Relaxed structures: KCrS2

One point defect at a time was put into KCrS2: S vacancy (site 2 of 2); K interstitial; O interstitial. The perfect cell has 28 atoms. Its lattice was held, and the atoms relaxed.

KCrS2 (R3m), spin-polarized, relaxed in r2SCAN:
{"group": "R3m", "cell": {"a": 3.635, "c": 21.479}, "sites": [["Cr", "3a", 0, 0, 0.1686], ["K", "3a", 0, 0, 0.0002], ["S", "3a", 0, 0, 0.5609], ["S", "3a", 0, 0, 0.7759]]}

KCrS2 (R3m), spin-polarized, relaxed in PBEsol:
{"group": "R3m", "cell": {"a": 3.595, "c": 21.121}, "sites": [["Cr", "3a", 0, 0, 0.1688], ["K", "3a", 0, 0, 0], ["S", "3a", 0, 0, 0.5602], ["S", "3a", 0, 0, 0.7766]]}

KCrS2 (R3m), spin-polarized, relaxed in r2SCAN+rVV10:
{"group": "R3m", "cell": {"a": 3.617, "c": 21.377}, "sites": [["Cr", "3a", 0, 0, 0.1686], ["K", "3a", 0, 0, 0.0002], ["S", "3a", 0, 0, 0.5612], ["S", "3a", 0, 0, 0.7755]]}

A neutral S vacancy (site 2 of 2) in KCrS2 (R3m), 28-atom cell, spin-polarized, relaxed in r2SCAN:
{"group": "R3", "cell": {"a": 9.618, "c": 21.479}, "sites": [["Cr", "3a", 0, 0, 0.8312], ["Cr", "9b", 0.0453, 0.2384, 0.4986], ["Cr", "9b", 0.1317, 0.7167, 0.828], ["K", "3a", 0, 0, 0.0001], ["K", "9b", 0.0554, 0.2424, 0.6659], ["K", "9b", 0.1414, 0.7167, 0.0021], ["S", "3a", 0, 0, 0.4391], ["S", "9b", 0.047, 0.2335, 0.108], ["S", "9b", 0.0497, 0.2396, 0.8917], ["S", "9b", 0.142, 0.7153, 0.2251], ["S", "9b", 0.1561, 0.7269, 0.4366]]}

A neutral S vacancy (site 2 of 2) in KCrS2 (R3m), 28-atom cell, spin-polarized, relaxed in PBEsol:
{"group": "R3", "cell": {"a": 9.512, "c": 21.121}, "sites": [["Cr", "3a", 0, 0, 0.1687], ["Cr", "9b", 0.048, 0.8066, 0.8379], ["Cr", "9b", 0.1428, 0.4281, 0.1684], ["K", "3a", 0, 0, 0.0004], ["K", "9b", 0.0486, 0.8101, 0.6663], ["K", "9b", 0.1438, 0.4271, 0.0001], ["S", "3a", 0, 0, 0.5603], ["S", "9b", 0.0499, 0.8091, 0.4428], ["S", "9b", 0.0505, 0.8125, 0.227], ["S", "9b", 0.1422, 0.4261, 0.7762], ["S", "9b", 0.1455, 0.4318, 0.5587]]}

A neutral S vacancy (site 2 of 2) in KCrS2 (R3m), 28-atom cell, spin-polarized, relaxed in r2SCAN+rVV10:
{"group": "R3", "cell": {"a": 9.571, "c": 21.377}, "sites": [["Cr", "3a", 0, 0, 0.8312], ["Cr", "9b", 0.0455, 0.2384, 0.4987], ["Cr", "9b", 0.1324, 0.7166, 0.8281], ["K", "3a", 0, 0, 0.0001], ["K", "9b", 0.0557, 0.2426, 0.666], ["K", "9b", 0.1425, 0.7166, 0.0017], ["S", "3a", 0, 0, 0.4389], ["S", "9b", 0.0472, 0.2338, 0.1076], ["S", "9b", 0.0496, 0.2396, 0.892], ["S", "9b", 0.1421, 0.7156, 0.2255], ["S", "9b", 0.1553, 0.7264, 0.4363]]}

A neutral K interstitial in KCrS2 (R3m), 28-atom cell, spin-polarized, relaxed in r2SCAN:
{"group": "R3", "cell": {"a": 9.618, "c": 21.479}, "sites": [["Cr", "3a", 0, 0, 0.5403], ["Cr", "9b", 0.0475, 0.2375, 0.211], ["Cr", "9b", 0.144, 0.7171, 0.545], ["K", "3a", 0, 0, 0.3666], ["K", "3a", 0, 0, 0.7119], ["K", "9b", 0.0367, 0.4205, 0.0476], ["K", "9b", 0.1396, 0.7079, 0.7131], ["S", "3a", 0, 0, 0.1518], ["S", "3a", 0, 0, 0.9394], ["S", "9b", 0.0489, 0.2331, 0.6013], ["S", "9b", 0.054, 0.2355, 0.8213], ["S", "9b", 0.1371, 0.7121, 0.9394], ["S", "9b", 0.1432, 0.7111, 0.1471]]}

A neutral K interstitial in KCrS2 (R3m), 28-atom cell, spin-polarized, relaxed in PBEsol:
{"group": "R3", "cell": {"a": 9.512, "c": 21.121}, "sites": [["Cr", "3a", 0, 0, 0.7446], ["Cr", "9b", 0.0519, 0.8118, 0.4078], ["Cr", "9b", 0.1427, 0.4291, 0.7418], ["K", "3a", 0, 0, 0.5729], ["K", "3a", 0, 0, 0.9266], ["K", "9b", 0.0395, 0.806, 0.2395], ["K", "9b", 0.0942, 0.3713, 0.5683], ["S", "3a", 0, 0, 0.133], ["S", "3a", 0, 0, 0.348], ["S", "9b", 0.0466, 0.8044, 0.016], ["S", "9b", 0.0475, 0.8114, 0.8034], ["S", "9b", 0.1468, 0.4326, 0.3509], ["S", "9b", 0.1524, 0.4296, 0.1302]]}

A neutral K interstitial in KCrS2 (R3m), 28-atom cell, spin-polarized, relaxed in r2SCAN+rVV10:
{"group": "R3", "cell": {"a": 9.571, "c": 21.377}, "sites": [["Cr", "3a", 0, 0, 0.5401], ["Cr", "9b", 0.0476, 0.2374, 0.211], ["Cr", "9b", 0.1439, 0.717, 0.545], ["K", "3a", 0, 0, 0.3677], ["K", "3a", 0, 0, 0.7122], ["K", "9b", 0.0371, 0.4196, 0.0472], ["K", "9b", 0.1399, 0.7089, 0.713], ["S", "3a", 0, 0, 0.1514], ["S", "3a", 0, 0, 0.9397], ["S", "9b", 0.049, 0.2327, 0.6015], ["S", "9b", 0.054, 0.2357, 0.8212], ["S", "9b", 0.1369, 0.7117, 0.9398], ["S", "9b", 0.1428, 0.7107, 0.1467]]}

A neutral O interstitial in KCrS2 (R3m), 28-atom cell, spin-polarized, relaxed in r2SCAN:
{"group": "R3", "cell": {"a": 9.618, "c": 21.479}, "sites": [["Cr", "3a", 0, 0, 0.6936], ["Cr", "9b", 0.0467, 0.2377, 0.3598], ["Cr", "9b", 0.1382, 0.7153, 0.6911], ["K", "3a", 0, 0, 0.8605], ["K", "9b", 0.0446, 0.2384, 0.5271], ["K", "9b", 0.1319, 0.715, 0.865], ["O", "3a", 0, 0, 0.1477], ["S", "3a", 0, 0, 0.0745], ["S", "3a", 0, 0, 0.3024], ["S", "9b", 0.0459, 0.2369, 0.9669], ["S", "9b", 0.0502, 0.2404, 0.7525], ["S", "9b", 0.1414, 0.714, 0.0854], ["S", "9b", 0.1486, 0.7173, 0.3007]]}

A neutral O interstitial in KCrS2 (R3m), 28-atom cell, spin-polarized, relaxed in PBEsol:
{"group": "R3", "cell": {"a": 9.512, "c": 21.121}, "sites": [["Cr", "3a", 0, 0, 0.4527], ["Cr", "9b", 0.0484, 0.805, 0.1221], ["Cr", "9b", 0.1422, 0.4289, 0.4534], ["K", "3a", 0, 0, 0.2857], ["K", "9b", 0.0484, 0.7978, 0.9476], ["K", "9b", 0.1394, 0.4283, 0.2859], ["O", "3a", 0, 0, 0.9978], ["S", "3a", 0, 0, 0.0725], ["S", "3a", 0, 0, 0.8433], ["S", "9b", 0.0471, 0.808, 0.7284], ["S", "9b", 0.0507, 0.8156, 0.5117], ["S", "9b", 0.1423, 0.4301, 0.8455], ["S", "9b", 0.1432, 0.4261, 0.0612]]}

A neutral O interstitial in KCrS2 (R3m), 28-atom cell, spin-polarized, relaxed in r2SCAN+rVV10:
{"group": "R3", "cell": {"a": 9.571, "c": 21.377}, "sites": [["Cr", "3a", 0, 0, 0.6937], ["Cr", "9b", 0.0467, 0.2377, 0.3597], ["Cr", "9b", 0.1381, 0.7152, 0.6911], ["K", "3a", 0, 0, 0.8605], ["K", "9b", 0.0447, 0.2383, 0.5271], ["K", "9b", 0.131, 0.715, 0.8649], ["O", "3a", 0, 0, 0.1482], ["S", "3a", 0, 0, 0.0747], ["S", "3a", 0, 0, 0.3018], ["S", "9b", 0.0458, 0.2369, 0.9666], ["S", "9b", 0.0502, 0.2405, 0.7529], ["S", "9b", 0.1415, 0.714, 0.0858], ["S", "9b", 0.1487, 0.7173, 0.3003]]}
